Relaxed structures: In3PAs2

Films of In3PAs2 with (10-10) faces were cut to different thicknesses. Each has the bulk's composition, and bare surfaces. Indices refer to the conventional cell of the ordered crystal (P-3m1). On the cubic axes of the simpler crystal in which P and As aren't told apart, (10-10) is of the type {211}. The in-plane lattice was held at the bulk's, and all atoms relaxed.

The (10-10) surface of In3PAs2 (P-3m1), 3.4 Å film, relaxed in r2SCAN:
6
Lattice="3.9687 0 0 0 9.7705 0 0 0 15.2767" pbc="T T F"
As 0 3.878 6.108
In 0 1.467 6.853
P 1.984 0 7.638
In 1.984 4.885 7.638
In 0 8.303 8.424
As 0 5.893 9.169

The (10-10) surface of In3PAs2 (P-3m1), 3.4 Å film, relaxed in PBEsol:
6
Lattice="3.9434 0 0 0 9.7179 0 0 0 15.2767" pbc="T T F"
As 0 3.879 6.118
In 0 1.445 6.833
P 1.972 0 7.638
In 1.972 4.859 7.638
In 0 8.272 8.444
As 0 5.839 9.159

The (10-10) surface of In3PAs2 (P-3m1), 6.8 Å film, relaxed in r2SCAN:
12
Lattice="3.9687 0 0 0 9.7705 0 0 0 18.6918" pbc="T T F"
In 0 8.18 5.882
As 0 3.154 6.737
As 0 5.869 7.733
P 1.984 9.093 7.789
In 0 0.981 8.32
In 1.984 4.058 8.258
In 0 5.713 10.434
In 1.984 8.789 10.372
P 0 0.678 10.903
As 1.984 3.902 10.959
As 1.984 6.617 11.954
In 1.984 1.591 12.81

The (10-10) surface of In3PAs2 (P-3m1), 6.8 Å film, relaxed in PBEsol:
12
Lattice="3.9434 0 0 0 9.7179 0 0 0 18.6918" pbc="T T F"
In 0 8.16 5.92
As 0 3.092 6.656
As 0 6.094 7.947
P 1.972 8.868 7.907
In 1.972 4.181 8.065
In 0 0.948 8.201
In 1.972 8.77 10.49
In 0 5.537 10.626
As 1.972 3.624 10.745
P 0 0.85 10.785
As 1.972 6.626 12.036
In 1.972 1.558 12.771

The (10-10) surface of In3PAs2 (P-3m1), 10.2 Å film, relaxed in r2SCAN:
18
Lattice="3.9687 0 0 0 9.7705 0 0 0 22.1069" pbc="T T F"
As 0 3.23 6.511
In 0 8.36 6.76
In 1.984 4.624 7.629
P 1.984 0.006 7.712
As 0 6.326 8.542
In 0 1.677 8.723
In 1.984 8.313 9.872
As 1.984 3.162 10.167
P 0 0 11.053
In 0 4.885 11.053
As 1.984 6.608 11.94
In 1.984 1.457 12.235
In 0 8.093 13.384
As 0 3.445 13.565
P 1.984 9.765 14.395
In 1.984 5.146 14.477
In 0 1.41 15.347
As 0 6.541 15.596

The (10-10) surface of In3PAs2 (P-3m1), 10.2 Å film, relaxed in PBEsol:
18
Lattice="3.9434 0 0 0 9.7179 0 0 0 22.1069" pbc="T T F"
As 0 3.236 6.566
In 0 8.318 6.74
P 1.972 0.062 7.706
In 1.972 4.611 7.696
As 0 6.312 8.596
In 0 1.65 8.75
In 1.972 8.288 9.838
As 1.972 3.125 10.188
P 0 0 11.053
In 0 4.859 11.053
As 1.972 6.593 11.919
In 1.972 1.43 12.268
In 0 8.068 13.357
As 0 3.406 13.511
In 1.972 5.107 14.411
P 1.972 9.656 14.401
In 0 1.4 15.367
As 0 6.482 15.541

The (10-10) surface of In3PAs2 (P-3m1), 13.7 Å film, relaxed in r2SCAN:
24
Lattice="3.9687 0 0 0 9.7705 0 0 0 25.522" pbc="T T F"
As 0 3.505 6.281
In 0 8.379 6.814
In 1.984 4.759 7.561
P 1.984 0.051 7.73
In 0 1.853 8.368
As 0 6.39 8.626
In 1.984 8.334 9.939
As 1.984 3.08 9.988
In 0 4.81 11.062
P 0 9.66 11.153
As 1.984 6.471 12.015
In 1.984 1.53 12.191
In 0 8.241 13.331
As 0 3.299 13.507
P 1.984 0.111 14.369
In 1.984 4.96 14.459
As 0 6.69 15.534
In 0 1.436 15.583
As 1.984 3.38 16.896
In 1.984 7.918 17.154
P 0 9.719 17.792
In 0 5.011 17.961
In 1.984 1.391 18.708
As 1.984 6.265 19.241

The (10-10) surface of In3PAs2 (P-3m1), 13.7 Å film, relaxed in PBEsol:
24
Lattice="3.9434 0 0 0 9.7179 0 0 0 25.522" pbc="T T F"
As 0 3.254 6.468
In 0 8.333 6.864
P 1.972 0.072 7.706
In 1.972 4.593 7.666
As 0 6.305 8.598
In 0 1.726 8.681
In 1.972 8.224 9.859
As 1.972 3.156 10.114
P 0 9.713 11.013
In 0 4.83 11.116
As 1.972 6.53 12.04
In 1.972 1.464 12.253
In 0 8.254 13.269
As 0 3.188 13.482
In 1.972 4.887 14.406
P 1.972 0.005 14.509
As 0 6.562 15.408
In 0 1.494 15.663
In 1.972 7.992 16.841
As 1.972 3.413 16.924
P 0 9.646 17.816
In 0 5.125 17.855
In 1.972 1.384 18.658
As 1.972 6.464 19.054
